Orthorhombic FeRhNi2 from first principles

This crystal was built from FeCoNi2 (Pmm2; itself made from Ni3Fe by substitution) by replacing Co by Rh.

We optimised the atoms and lattice with plane-wave PBE in Quantum ESPRESSO, keeping the symmetry. We then ran optB86b-vdW (VASP) and all-electron LDA (FLEUR) on the result. For comparison we relaxed it with the machine-learned potential MACE-MPA-0.

Computing times, on virtual CPUs of a shared server
Method | k-points | One run
PBE (Quantum ESPRESSO) | 11×11×6 | 14 min on 16 CPUs
optB86b-vdW (VASP) | 11×11×6 | not given
LDA (FLEUR) | 11×11×6 | not given
MACE-MPA-0 | n/a | under 1 s on 1 CPU
One run is the wall time to compute the 8-atom cell from scratch, at fixed geometry with those k-points, plus any analysis of its bands, orbitals and charges, which differs between methods.

The density of states is a broadened average over interpolated bands, and can be 20% or more from the value at the Fermi level itself. The spins were started parallel, and another order may lie lower.

The crystal is orthorhombic (Pmm2). Its primitive cell in extended XYZ format, in Å:
8
Lattice="3.6711 0 0 0 3.6112 0 0 0 7.3122" pbc="T T T"
Fe 0 0 7.264
Fe 0 0 3.7
Rh 1.836 1.806 7.261
Rh 0 1.806 1.89
Ni 1.836 0 1.895
Ni 1.836 1.806 3.701
Ni 1.836 0 5.423
Ni 0 1.806 5.426

Property | Method and value
Formation energy (eV/atom) | PBE gives −0.073, MACE-MPA-0 gives −0.063
Spin moment per atom (μB) | PBE gives 1.21, optB86b-vdW gives 1.18, LDA gives 1.13
Volume per atom (Å³) | PBE gives 12.12, MACE-MPA-0 gives 12.18
Bulk modulus (GPa) | MACE-MPA-0 gives 206
Density of states at E_F (states/eV per atom) | PBE gives 0.87, optB86b-vdW gives 0.96, LDA gives 1.08

It has no band gap in PBE, and the states at the Fermi level are mainly Ni d and Rh d.

At 0 K, MACE-MPA-0 finds no imaginary vibration in a supercell of 32 atoms.